Crystal record: AlGaB4 (Fddd)

This crystal was modelled from AlB2 (P6/mmm) by replacing 50% of the Al by Ga in an ordered pattern, then rearranging the Ga and Al atoms into a pattern of space group Fddd.

We optimised the atoms and lattice with plane-wave r2SCAN in VASP, keeping the symmetry. For comparison we relaxed it with PBEsol (GPAW) and the machine-learned potential SevenNet-l3i5.

Computing times, on virtual CPUs of a shared Intel Xeon server
Method | k-points | One run
r2SCAN (VASP) | 7×7×7 | not given
r2SCAN (GPAW) | 7×7×7 | 11 min on 8 CPUs
PBEsol (GPAW) | 7×7×7 | 4 min on 8 CPUs
HSE06 (VASP) | 6×6×6 | not given
SevenNet-l3i5 | n/a | 2.7 s on 1 CPU
One run is the wall time to compute the 24-atom cell from scratch, at fixed geometry with those k-points, plus any analysis of its bands, orbitals and charges, which differs between methods. HSE06 (VASP) takes its exact exchange from every second k-point along each axis.

The density of states is a broadened average over interpolated bands, and can be 20% or more from the value at the Fermi level itself.

The crystal is orthorhombic, Fddd (No. 70, origin choice 1), with a = 6.062 Å, b = 10.496 Å, c = 13.466 Å. Its sites are B 32h (0.248, 0.0833, 0.5010), 16f (0, 0.3342, 0), 16f (0, 0.1675, 0); Ga 16g (0, 0, 0.1243); Al 16g (0, 0, 0.3740).

Property | Method and value
Formation energy (eV/atom) | r2SCAN gives 0.199, PBEsol gives 0.144, SevenNet-l3i5 gives 0.163
Volume per atom (Å³) | r2SCAN gives 8.92, PBEsol gives 8.94, SevenNet-l3i5 gives 9.04
Density of states within 0.4 eV of E_F (states/eV per atom) | r2SCAN gives 0.13, PBEsol gives 0.14

It has no band gap in r2SCAN. It has none in HSE06 either.

At 0 K, SevenNet-l3i5 finds it unstable, with imaginary vibration at the zone centre (down to 92i cm⁻¹). In r2SCAN another ordering, of space group Fmm2, lies 9 meV/atom lower.